Relaxed structures: Si4C3Ge

The amount of B in Si4C3Ge was varied, by putting it in place of one C atom (site 1 of 2) in cells of 32 and 16 atoms. In each cell the atoms and the lattice relaxed.

Si4C3Ge (Amm2), relaxed in PBE (GPAW):
{"group": "Amm2", "cell": {"a": 3.203, "b": 6.739, "c": 9.537}, "sites": [["C", "2a", 0, 0, 0.9989], ["C", "4e", 0.5, 0.2485, 0.7507], ["Ge", "2a", 0, 0, 0.491], ["Si", "2b", 0.5, 0, 0.1244], ["Si", "2b", 0.5, 0, 0.6591], ["Si", "4d", 0, 0.2205, 0.8626]]}

B substituting for C (site 1 of 2) in Si4C3Ge (Amm2), 8.33% B, relaxed in r2SCAN (VASP):
{"group": "Imm2", "cell": {"a": 6.699, "b": 12.803, "c": 9.523}, "sites": [["B", "2a", 0, 0, 0.0014], ["C", "2b", 0, 0.5, 0.0008], ["C", "4d", 0, 0.2512, 0.0015], ["C", "8e", 0.2442, 0.374, 0.2454], ["C", "8e", 0.2489, 0.1262, 0.2524], ["Ge", "2a", 0, 0, 0.5066], ["Ge", "2b", 0, 0.5, 0.5112], ["Ge", "4d", 0, 0.2527, 0.5074], ["Si", "4c", 0.2227, 0.5, 0.1346], ["Si", "4c", 0.2238, 0, 0.1401], ["Si", "4d", 0, 0.1262, 0.8756], ["Si", "4d", 0, 0.1263, 0.3442], ["Si", "4d", 0, 0.374, 0.8791], ["Si", "4d", 0, 0.3769, 0.3414], ["Si", "8e", 0.222, 0.2491, 0.1352]]}

B substituting for C (site 1 of 2) in Si4C3Ge (Amm2), 8.33% B, relaxed in PBE (GPAW):
{"group": "Imm2", "cell": {"a": 6.767, "b": 12.828, "c": 9.61}, "sites": [["B", "2a", 0, 0, 0.0011], ["C", "2b", 0, 0.5, 0.0004], ["C", "4d", 0, 0.2512, 0.0011], ["C", "8e", 0.2453, 0.3741, 0.2455], ["C", "8e", 0.2494, 0.1262, 0.2527], ["Ge", "2a", 0, 0, 0.5076], ["Ge", "2b", 0, 0.5, 0.5135], ["Ge", "4d", 0, 0.2537, 0.5088], ["Si", "4c", 0.2209, 0.5, 0.1349], ["Si", "4c", 0.2213, 0, 0.141], ["Si", "4d", 0, 0.1263, 0.8753], ["Si", "4d", 0, 0.1268, 0.3425], ["Si", "4d", 0, 0.3741, 0.8787], ["Si", "4d", 0, 0.3776, 0.3388], ["Si", "8e", 0.22, 0.249, 0.1356]]}

B substituting for C (site 1 of 2) in Si4C3Ge (Amm2), 16.7% B, relaxed in r2SCAN (VASP):
16
Lattice="6.4039 0 0 3.2019 -3.3467 -4.819 -3.2019 3.3467 -4.819" pbc="T T T"
B 0 0 -9.631
Si 1.604 0 -8.459
Si 4.799 0 -8.459
Si 3.202 -1.872 -6.153
Si 3.202 1.872 -6.153
Si 6.404 -1.859 -6.12
Si 0 1.859 -6.12
Ge 0 0 -4.883
Ge 3.202 0 -4.929
Si 1.619 0 -3.297
Si 4.785 0 -3.297
C 1.6 -1.647 -2.398
C 4.804 -1.647 -2.398
C 1.6 1.647 -2.398
C 4.804 1.647 -2.398
C 3.202 0 -0.008

B substituting for C (site 1 of 2) in Si4C3Ge (Amm2), 16.7% B, relaxed in PBE (GPAW):
16
Lattice="6.4428 0 0 3.2214 -3.3689 -4.863 -3.2214 3.3689 -4.863" pbc="T T T"
B 0 0 -9.715
Si 1.616 0 -8.535
Si 4.827 0 -8.535
Si 3.221 -1.896 -6.221
Si 6.443 -1.879 -6.18
Si 0 1.879 -6.18
Si 3.221 1.896 -6.221
Ge 3.221 0 -4.98
Ge 0 0 -4.926
Si 1.634 0 -3.315
Si 4.808 0 -3.315
C 1.611 -1.666 -2.42
C 4.832 -1.666 -2.42
C 1.611 1.666 -2.42
C 4.832 1.666 -2.42
C 3.221 0 -0.006
